Relaxed structures: Pd

In pure Pd, a fraction x of the Pd atoms was replaced by Rh. Every composition used one cell of 4 atoms, and the atoms and the lattice relaxed.

Pd3Rh (Pm-3m), relaxed in PBEsol (VASP):
{"group": "Pm-3m", "cell": {"a": 3.85}, "sites": [["Pd", "3c", 0, 0.5, 0.5], ["Rh", "1a", 0, 0, 0]]}

Pd3Rh (Pm-3m), relaxed in r2SCAN+rVV10 (VASP):
{"group": "Pm-3m", "cell": {"a": 3.871}, "sites": [["Pd", "3c", 0, 0.5, 0.5], ["Rh", "1a", 0, 0, 0]]}

PdRh (P4/mmm), relaxed in PBEsol (VASP):
{"group": "P4/mmm", "cell": {"a": 2.714, "c": 3.802}, "sites": [["Pd", "1d", 0.5, 0.5, 0.5], ["Rh", "1a", 0, 0, 0]]}

PdRh (P4/mmm), relaxed in PBE (Quantum ESPRESSO):
{"group": "P4/mmm", "cell": {"a": 2.758, "c": 3.867}, "sites": [["Pd", "1d", 0.5, 0.5, 0.5], ["Rh", "1a", 0, 0, 0]]}

PdRh (P4/mmm), relaxed in r2SCAN+rVV10 (VASP):
{"group": "P4/mmm", "cell": {"a": 2.733, "c": 3.807}, "sites": [["Pd", "1d", 0.5, 0.5, 0.5], ["Rh", "1a", 0, 0, 0]]}

PdRh3 (Pm-3m), relaxed in PBEsol (VASP):
{"group": "Pm-3m", "cell": {"a": 3.803}, "sites": [["Pd", "1b", 0.5, 0.5, 0.5], ["Rh", "3d", 0, 0, 0.5]]}

PdRh3 (Pm-3m), relaxed in PBE (Quantum ESPRESSO):
{"group": "Pm-3m", "cell": {"a": 3.861}, "sites": [["Pd", "1b", 0.5, 0.5, 0.5], ["Rh", "3d", 0, 0, 0.5]]}

PdRh3 (Pm-3m), relaxed in r2SCAN+rVV10 (VASP):
{"group": "Pm-3m", "cell": {"a": 3.821}, "sites": [["Pd", "1b", 0.5, 0.5, 0.5], ["Rh", "3d", 0, 0, 0.5]]}
